Relaxed structures: Ga4TeSe3

A uniaxial stress strained Ga4TeSe3 along [11-20]. Positive strain is tensile. The atoms and the rest of the lattice relaxed, so that the only stress is the imposed one.

Ga4TeSe3 (P3m1), +0.75% uniaxial strain along [11-20], relaxed in rVV10:
{"group": "Cm", "cell": {"a": 6.797, "b": 3.96, "c": 16.244, "beta": 90.01}, "sites": [["Ga", "2a", 0.0034, 0, 0.178], ["Ga", "2a", 0.0035, 0, 0.3309], ["Ga", "2a", 0.3296, 0, 0.6659], ["Ga", "2a", 0.3303, 0, 0.8181], ["Se", "2a", 0.3375, 0, 0.1079], ["Se", "2a", 0.3376, 0, 0.4006], ["Se", "2a", 0.4956, 0.5, 0.5958], ["Te", "2a", 0.4958, 0.5, 0.9027]]}

Ga4TeSe3 (P3m1), +1.5% uniaxial strain along [11-20], relaxed in rVV10:
{"group": "Cm", "cell": {"a": 6.787, "b": 3.99, "c": 16.211, "beta": 90.02}, "sites": [["Ga", "2a", 0.0062, 0, 0.1779], ["Ga", "2a", 0.0064, 0, 0.331], ["Ga", "2a", 0.3265, 0, 0.6657], ["Ga", "2a", 0.3281, 0, 0.8183], ["Se", "2a", 0.3409, 0, 0.108], ["Se", "2a", 0.3412, 0, 0.4005], ["Se", "2a", 0.4917, 0.5, 0.5958], ["Te", "2a", 0.4924, 0.5, 0.9027]]}

Ga4TeSe3 (P3m1), +2.25% uniaxial strain along [11-20], relaxed in rVV10:
{"group": "Cm", "cell": {"a": 6.777, "b": 4.019, "c": 16.174, "beta": 90.02}, "sites": [["Ga", "2a", 0.0038, 0, 0.1777], ["Ga", "2a", 0.0038, 0, 0.3314], ["Ga", "2a", 0.3287, 0, 0.6655], ["Ga", "2a", 0.3309, 0, 0.8185], ["Se", "2a", 0.3392, 0, 0.1079], ["Se", "2a", 0.3394, 0, 0.4007], ["Se", "2a", 0.4933, 0.5, 0.5957], ["Te", "2a", 0.4942, 0.5, 0.9027]]}

Ga4TeSe3 (P3m1), +2.25% uniaxial strain along [11-20], other dimensions held, relaxed in rVV10:
{"group": "Cm", "cell": {"a": 6.808, "b": 4.019, "c": 16.281, "beta": 90.0}, "sites": [["Ga", "2a", 0.0011, 0, 0.8219], ["Ga", "2a", 0.0011, 0, 0.669], ["Ga", "2a", 0.3315, 0, 0.3342], ["Ga", "2a", 0.3333, 0, 0.1819], ["Se", "2a", 0.3362, 0, 0.8911], ["Se", "2a", 0.3363, 0, 0.6002], ["Se", "2a", 0.4965, 0.5, 0.4034], ["Te", "2a", 0.4972, 0.5, 0.0983]]}
